Relaxed structures: Ga3PSb2

In Ga3PSb2, one Ga atom in 24 (site 3 of 4) was replaced by Ge or In. All runs used one cell of 48 atoms, in which the atoms and the lattice relaxed.

Ga3PSb2 (R3), relaxed in r2SCAN:
{"group": "R3", "cell": {"a": 7.203, "c": 20.608}, "sites": [["Ga", "3a", 0, 0, 0.1624], ["Ga", "3a", 0, 0, 0.5007], ["Ga", "3a", 0, 0, 0.8209], ["Ga", "9b", 0.0278, 0.3385, 0.6714], ["P", "3a", 0, 0, 0.0451], ["P", "3a", 0, 0, 0.7053], ["Sb", "3a", 0, 0, 0.3746], ["Sb", "9b", 0.008, 0.3412, 0.5423]]}

Ga3PSb2 (R3), relaxed in PBEsol:
{"group": "R3", "cell": {"a": 7.178, "c": 20.524}, "sites": [["Ga", "3a", 0, 0, 0.1627], ["Ga", "3a", 0, 0, 0.5008], ["Ga", "3a", 0, 0, 0.8201], ["Ga", "9b", 0.0286, 0.3391, 0.6716], ["P", "3a", 0, 0, 0.0454], ["P", "3a", 0, 0, 0.7045], ["Sb", "3a", 0, 0, 0.3743], ["Sb", "9b", 0.0001, 0.3245, 0.8758]]}

Ga3PSb2 (R3), relaxed in r2SCAN+D3(BJ):
{"group": "R3", "cell": {"a": 7.16, "c": 20.504}, "sites": [["Ga", "3a", 0, 0, 0.1625], ["Ga", "3a", 0, 0, 0.5009], ["Ga", "3a", 0, 0, 0.8207], ["Ga", "9b", 0.028, 0.3387, 0.6713], ["P", "3a", 0, 0, 0.0452], ["P", "3a", 0, 0, 0.7051], ["Sb", "3a", 0, 0, 0.3746], ["Sb", "9b", 0.0001, 0.3252, 0.8757]]}

Ga3PSb2 (R3), relaxed in PBEsol0+SOC:
{"group": "R3", "cell": {"a": 7.133, "c": 20.408}, "sites": [["Ga", "3a", 0, 0, 0.1627], ["Ga", "3a", 0, 0, 0.501], ["Ga", "3a", 0, 0, 0.8208], ["Ga", "9b", 0.0275, 0.3387, 0.6713], ["P", "3a", 0, 0, 0.0452], ["P", "3a", 0, 0, 0.705], ["Sb", "3a", 0, 0, 0.3746], ["Sb", "9b", 0.0001, 0.3252, 0.8757]]}

Ga3PSb2 (R3), relaxed in HSE06:
{"group": "R3", "cell": {"a": 7.211, "c": 20.625}, "sites": [["Ga", "3a", 0, 0, 0.1627], ["Ga", "3a", 0, 0, 0.5011], ["Ga", "3a", 0, 0, 0.8211], ["Ga", "9b", 0.0274, 0.3386, 0.6712], ["P", "3a", 0, 0, 0.0451], ["P", "3a", 0, 0, 0.7052], ["Sb", "3a", 0, 0, 0.3748], ["Sb", "9b", 0.008, 0.3412, 0.5422]]}

Ge substituting for Ga (site 3 of 4) in Ga3PSb2 (R3), 1 in 24, relaxed in r2SCAN:
{"group": "R3", "cell": {"a": 14.451, "c": 20.585}, "sites": [["Ga", "3a", 0, 0, 0.1633], ["Ga", "3a", 0, 0, 0.5008], ["Ga", "9b", 0.0002, 0.5008, 0.821], ["Ga", "9b", 0.0012, 0.4993, 0.1617], ["Ga", "9b", 0.002, 0.8216, 0.3383], ["Ga", "9b", 0.0024, 0.3216, 0.3383], ["Ga", "9b", 0.0121, 0.8479, 0.0063], ["Ga", "9b", 0.1657, 0.334, 0.833], ["Ga", "9b", 0.1706, 0.1567, 0.6719], ["Ge", "3a", 0, 0, 0.8227], ["P", "3a", 0, 0, 0.0451], ["P", "3a", 0, 0, 0.7049], ["P", "9b", 0.0007, 0.5005, 0.0445], ["P", "9b", 0.1666, 0.3335, 0.0385], ["Sb", "3a", 0, 0, 0.374], ["Sb", "9b", 0.0003, 0.3381, 0.8755], ["Sb", "9b", 0.0031, 0.832, 0.209], ["Sb", "9b", 0.1656, 0.1656, 0.8761], ["Sb", "9b", 0.1663, 0.6703, 0.2091], ["Sb", "9b", 0.1666, 0.3338, 0.7068]]}

Ge substituting for Ga (site 3 of 4) in Ga3PSb2 (R3), 1 in 24, relaxed in PBEsol:
{"group": "R3", "cell": {"a": 14.4, "c": 20.493}, "sites": [["Ga", "3a", 0, 0, 0.1637], ["Ga", "3a", 0, 0, 0.501], ["Ga", "9b", 0.0001, 0.5008, 0.8203], ["Ga", "9b", 0.0014, 0.4992, 0.162], ["Ga", "9b", 0.0022, 0.8215, 0.3385], ["Ga", "9b", 0.0026, 0.3213, 0.3385], ["Ga", "9b", 0.0123, 0.8484, 0.0064], ["Ga", "9b", 0.1656, 0.334, 0.8329], ["Ga", "9b", 0.1708, 0.1565, 0.6723], ["Ge", "3a", 0, 0, 0.8224], ["P", "3a", 0, 0, 0.0454], ["P", "3a", 0, 0, 0.7046], ["P", "9b", 0.0008, 0.5004, 0.0448], ["P", "9b", 0.1667, 0.3335, 0.0377], ["Sb", "3a", 0, 0, 0.3737], ["Sb", "9b", 0.0002, 0.3385, 0.8757], ["Sb", "9b", 0.0035, 0.832, 0.209], ["Sb", "9b", 0.1656, 0.1655, 0.8761], ["Sb", "9b", 0.1662, 0.6707, 0.2093], ["Sb", "9b", 0.1666, 0.3339, 0.7064]]}

Ge substituting for Ga (site 3 of 4) in Ga3PSb2 (R3), 1 in 24, relaxed in r2SCAN+D3(BJ):
{"group": "R3", "cell": {"a": 14.373, "c": 20.47}, "sites": [["Ga", "3a", 0, 0, 0.1634], ["Ga", "3a", 0, 0, 0.5007], ["Ga", "9b", 0.0002, 0.5008, 0.8207], ["Ga", "9b", 0.0013, 0.4992, 0.1618], ["Ga", "9b", 0.002, 0.8214, 0.3384], ["Ga", "9b", 0.0026, 0.3215, 0.3385], ["Ga", "9b", 0.0122, 0.8481, 0.0064], ["Ga", "9b", 0.1656, 0.3339, 0.8328], ["Ga", "9b", 0.1707, 0.1567, 0.6721], ["Ge", "3a", 0, 0, 0.8226], ["P", "3a", 0, 0, 0.0452], ["P", "3a", 0, 0, 0.7049], ["P", "9b", 0.0007, 0.5006, 0.0447], ["P", "9b", 0.1666, 0.3335, 0.0382], ["Sb", "3a", 0, 0, 0.3737], ["Sb", "9b", 0.0002, 0.3383, 0.8756], ["Sb", "9b", 0.0032, 0.832, 0.2091], ["Sb", "9b", 0.1656, 0.1655, 0.8762], ["Sb", "9b", 0.1663, 0.6705, 0.2092], ["Sb", "9b", 0.1667, 0.3339, 0.7065]]}

Ge substituting for Ga (site 3 of 4) in Ga3PSb2 (R3), 1 in 24, relaxed in HSE06:
{"group": "R3", "cell": {"a": 14.471, "c": 20.596}, "sites": [["Ga", "3a", 0, 0, 0.1633], ["Ga", "3a", 0, 0, 0.5005], ["Ga", "9b", 0.0001, 0.5006, 0.8209], ["Ga", "9b", 0.0013, 0.499, 0.1618], ["Ga", "9b", 0.0021, 0.8219, 0.3384], ["Ga", "9b", 0.0023, 0.3215, 0.3383], ["Ga", "9b", 0.012, 0.848, 0.0063], ["Ga", "9b", 0.1657, 0.334, 0.8328], ["Ga", "9b", 0.1708, 0.1568, 0.6722], ["Ge", "3a", 0, 0, 0.8229], ["P", "3a", 0, 0, 0.0452], ["P", "3a", 0, 0, 0.7061], ["P", "9b", 0.0007, 0.5003, 0.0447], ["P", "9b", 0.1667, 0.3334, 0.0384], ["Sb", "3a", 0, 0, 0.3738], ["Sb", "9b", 0.0003, 0.3381, 0.8755], ["Sb", "9b", 0.0032, 0.8322, 0.2089], ["Sb", "9b", 0.1649, 0.1648, 0.8758], ["Sb", "9b", 0.1664, 0.6704, 0.2091], ["Sb", "9b", 0.1666, 0.3338, 0.7065]]}

In substituting for Ga (site 3 of 4) in Ga3PSb2 (R3), 1 in 24, relaxed in r2SCAN:
{"group": "R3", "cell": {"a": 14.45, "c": 20.693}, "sites": [["Ga", "3a", 0, 0, 0.1621], ["Ga", "3a", 0, 0, 0.5005], ["Ga", "9b", 0.0002, 0.4995, 0.8209], ["Ga", "9b", 0.0016, 0.5009, 0.1616], ["Ga", "9b", 0.0025, 0.3225, 0.3382], ["Ga", "9b", 0.0026, 0.8222, 0.3381], ["Ga", "9b", 0.0109, 0.8458, 0.0066], ["Ga", "9b", 0.1676, 0.3352, 0.8347], ["Ga", "9b", 0.1702, 0.1564, 0.6695], ["In", "3a", 0, 0, 0.8201], ["P", "3a", 0, 0, 0.0451], ["P", "3a", 0, 0, 0.6978], ["P", "9b", 0.1665, 0.3337, 0.0391], ["P", "9b", 0.1669, 0.8331, 0.3779], ["Sb", "3a", 0, 0, 0.3746], ["Sb", "9b", 0.001, 0.5005, 0.3756], ["Sb", "9b", 0.0037, 0.3338, 0.2092], ["Sb", "9b", 0.0051, 0.8348, 0.209], ["Sb", "9b", 0.163, 0.667, 0.5454], ["Sb", "9b", 0.1673, 0.6714, 0.2077]]}

In substituting for Ga (site 3 of 4) in Ga3PSb2 (R3), 1 in 24, relaxed in PBEsol:
{"group": "R3", "cell": {"a": 14.395, "c": 20.604}, "sites": [["Ga", "3a", 0, 0, 0.1625], ["Ga", "3a", 0, 0, 0.5008], ["Ga", "9b", 0.0003, 0.4995, 0.8202], ["Ga", "9b", 0.0015, 0.5007, 0.1618], ["Ga", "9b", 0.0027, 0.3224, 0.3383], ["Ga", "9b", 0.0029, 0.8221, 0.3383], ["Ga", "9b", 0.0109, 0.8462, 0.0069], ["Ga", "9b", 0.1675, 0.3352, 0.835], ["Ga", "9b", 0.1705, 0.1564, 0.6696], ["In", "3a", 0, 0, 0.8193], ["P", "3a", 0, 0, 0.0455], ["P", "3a", 0, 0, 0.6971], ["P", "9b", 0.1665, 0.3337, 0.0384], ["P", "9b", 0.1668, 0.3337, 0.3781], ["Sb", "3a", 0, 0, 0.3745], ["Sb", "9b", 0.0011, 0.5005, 0.3755], ["Sb", "9b", 0.0042, 0.334, 0.2093], ["Sb", "9b", 0.0055, 0.8349, 0.2092], ["Sb", "9b", 0.1636, 0.6672, 0.5455], ["Sb", "9b", 0.167, 0.6716, 0.2077]]}

In substituting for Ga (site 3 of 4) in Ga3PSb2 (R3), 1 in 24, relaxed in r2SCAN+D3(BJ):
{"group": "R3", "cell": {"a": 14.369, "c": 20.588}, "sites": [["Ga", "3a", 0, 0, 0.1623], ["Ga", "3a", 0, 0, 0.5006], ["Ga", "9b", 0.0003, 0.4995, 0.8206], ["Ga", "9b", 0.0015, 0.5008, 0.1617], ["Ga", "9b", 0.0026, 0.3224, 0.3382], ["Ga", "9b", 0.0027, 0.8222, 0.3381], ["Ga", "9b", 0.0109, 0.8459, 0.0067], ["Ga", "9b", 0.1676, 0.3352, 0.8348], ["Ga", "9b", 0.1703, 0.1565, 0.6694], ["In", "3a", 0, 0, 0.8197], ["P", "3a", 0, 0, 0.0453], ["P", "3a", 0, 0, 0.6974], ["P", "9b", 0.1665, 0.3337, 0.0388], ["P", "9b", 0.1669, 0.8331, 0.378], ["Sb", "3a", 0, 0, 0.3746], ["Sb", "9b", 0.001, 0.5005, 0.3756], ["Sb", "9b", 0.0039, 0.3338, 0.2093], ["Sb", "9b", 0.0053, 0.8349, 0.2092], ["Sb", "9b", 0.1632, 0.6671, 0.5455], ["Sb", "9b", 0.1672, 0.6715, 0.2077]]}

In substituting for Ga (site 3 of 4) in Ga3PSb2 (R3), 1 in 24, relaxed in PBEsol0+SOC:
{"group": "R3", "cell": {"a": 14.301, "c": 20.481}, "sites": [["Ga", "3a", 0, 0, 0.1625], ["Ga", "3a", 0, 0, 0.5009], ["Ga", "9b", 0.0003, 0.4995, 0.8209], ["Ga", "9b", 0.0016, 0.5008, 0.162], ["Ga", "9b", 0.0027, 0.3227, 0.338], ["Ga", "9b", 0.0027, 0.8225, 0.3379], ["Ga", "9b", 0.0106, 0.8458, 0.0064], ["Ga", "9b", 0.1676, 0.3352, 0.8351], ["Ga", "9b", 0.1703, 0.1567, 0.6693], ["In", "3a", 0, 0, 0.82], ["P", "3a", 0, 0, 0.0452], ["P", "3a", 0, 0, 0.6978], ["P", "9b", 0.1665, 0.3337, 0.0387], ["P", "9b", 0.1668, 0.8331, 0.378], ["Sb", "3a", 0, 0, 0.3748], ["Sb", "9b", 0.001, 0.5005, 0.3757], ["Sb", "9b", 0.0039, 0.3339, 0.2092], ["Sb", "9b", 0.0052, 0.8349, 0.2091], ["Sb", "9b", 0.1635, 0.6671, 0.5453], ["Sb", "9b", 0.1671, 0.6715, 0.2077]]}

In substituting for Ga (site 3 of 4) in Ga3PSb2 (R3), 1 in 24, relaxed in HSE06:
{"group": "R3", "cell": {"a": 14.456, "c": 20.698}, "sites": [["Ga", "3a", 0, 0, 0.1626], ["Ga", "3a", 0, 0, 0.5011], ["Ga", "9b", 0.0003, 0.4995, 0.8212], ["Ga", "9b", 0.0016, 0.5009, 0.162], ["Ga", "9b", 0.0026, 0.3228, 0.3378], ["Ga", "9b", 0.0027, 0.8225, 0.3378], ["Ga", "9b", 0.0106, 0.8457, 0.0062], ["Ga", "9b", 0.1676, 0.3353, 0.8353], ["Ga", "9b", 0.1702, 0.1567, 0.6692], ["In", "3a", 0, 0, 0.8204], ["P", "3a", 0, 0, 0.0451], ["P", "3a", 0, 0, 0.6981], ["P", "9b", 0.1665, 0.3337, 0.039], ["P", "9b", 0.1668, 0.8331, 0.3779], ["Sb", "3a", 0, 0, 0.375], ["Sb", "9b", 0.001, 0.5005, 0.3759], ["Sb", "9b", 0.0037, 0.3338, 0.209], ["Sb", "9b", 0.005, 0.8349, 0.2089], ["Sb", "9b", 0.1633, 0.667, 0.5451], ["Sb", "9b", 0.1673, 0.6713, 0.2075]]}
